Relaxed structures from a DFT study of Rh on Ge's site in GeSi (F-43m)

They can include metastable forms and reference structures, such as a clean host or a free molecule. Learned potentials proposed many of the starting structures, and made any amorphous part.

A periodic cell (Ge26RhSi27, charge -3), relaxed in DD-RSH-CAM:
54
Lattice="-8.3202 0 8.3202 0 8.3202 8.3202 -8.3202 8.3202 0" pbc="T T T"
Si -6.937 6.917 4.1
Si -9.697 9.706 4.112
Si -4.171 4.157 4.151
Ge -5.567 5.545 5.548
Ge -8.322 8.295 5.517
Ge -11.116 11.043 5.53
Ge -8.301 13.863 5.589
Si -6.939 4.114 6.923
Si -9.72 6.923 6.924
Si -4.116 6.918 6.916
Si -12.537 9.704 6.945
Si -6.933 9.696 6.918
Si -9.737 12.463 6.906
Rh -8.324 0.144 8.314
Ge -8.328 5.513 8.313
Ge -11.13 8.295 8.321
Ge -5.529 8.295 8.304
Ge -8.33 11.081 8.312
Ge -11.038 13.874 8.348
Ge -5.622 13.873 8.268
Ge -13.886 11.082 8.395
Si -9.458 15.291 9.462
Si -9.72 4.115 9.7
Si -12.549 6.918 9.702
Si -6.938 6.925 9.701
Si -15.313 9.636 9.672
Si -9.725 9.695 9.707
Si -4.124 9.704 9.681
Si -12.474 12.502 9.694
Si -6.927 12.47 9.713
Ge -8.366 13.865 11.032
Ge -10.983 16.588 10.971
Ge -11.099 5.545 11.07
Ge -8.336 8.296 11.109
Ge -13.899 8.37 11.067
Ge -5.547 11.049 11.09
Ge -16.574 11.091 11.085
Ge -11.119 11.083 11.106
Ge -13.853 13.866 11.106
Si -9.728 6.916 12.517
Si -12.489 9.661 12.473
Si -6.958 9.706 12.511
Si -15.263 12.5 12.485
Si -9.709 12.492 12.465
Si -12.486 15.321 12.476
Ge -13.855 11.083 13.844
Ge -11.122 13.857 13.842
Ge -11.081 8.369 13.875
Ge -8.403 11.079 13.867
Ge -13.995 16.586 13.974
Si -9.662 9.626 15.28
Si -12.498 12.494 15.257
Si -15.523 15.287 15.479
Ge -11.087 11.073 16.552

A periodic cell (Ge26RhSi27, charge -1), relaxed in DD-RSH-CAM:
54
Lattice="-8.3202 0 8.3202 0 8.3202 8.3202 -8.3202 8.3202 0" pbc="T T T"
Si -6.928 6.944 4.135
Si -9.697 9.716 4.146
Si -4.162 4.168 4.159
Ge -5.549 5.558 5.546
Ge -8.318 8.313 5.538
Ge -11.1 11.079 5.54
Ge -8.319 13.869 5.563
Si -6.93 4.155 6.927
Si -9.707 6.936 6.934
Si -4.137 6.945 6.924
Si -12.497 9.715 6.942
Si -6.927 9.706 6.929
Si -9.714 12.472 6.926
Rh -8.312 0.036 8.326
Ge -8.319 5.535 8.321
Ge -11.104 8.313 8.322
Ge -5.535 8.313 8.319
Ge -13.881 11.089 8.344
Ge -8.32 11.085 8.32
Ge -11.072 13.874 8.322
Ge -5.569 13.874 8.313
Si -9.579 15.275 9.584
Si -9.712 4.156 9.711
Si -12.507 6.944 9.713
Si -6.932 6.936 9.707
Si -15.307 9.658 9.665
Si -9.711 9.706 9.712
Si -4.143 9.716 9.699
Si -12.477 12.487 9.708
Si -6.928 12.477 9.712
Ge -11.032 16.634 11.036
Ge -11.095 5.557 11.091
Ge -8.32 8.314 11.104
Ge -13.886 8.362 11.077
Ge -16.617 11.093 11.084
Ge -11.1 11.09 11.105
Ge -5.543 11.079 11.096
Ge -13.859 13.868 11.1
Ge -8.328 13.87 11.075
Si -9.715 6.944 12.501
Si -12.478 9.69 12.483
Si -6.942 9.717 12.496
Si -15.251 12.487 12.482
Si -9.703 12.485 12.483
Si -12.478 15.278 12.482
Ge -11.071 8.362 13.887
Ge -13.856 11.09 13.861
Ge -8.346 11.085 13.884
Ge -11.098 13.865 13.864
Ge -13.926 16.633 13.926
Si -9.645 9.645 15.307
Si -12.477 12.483 15.258
Si -15.384 15.273 15.373
Ge -11.073 11.081 16.615
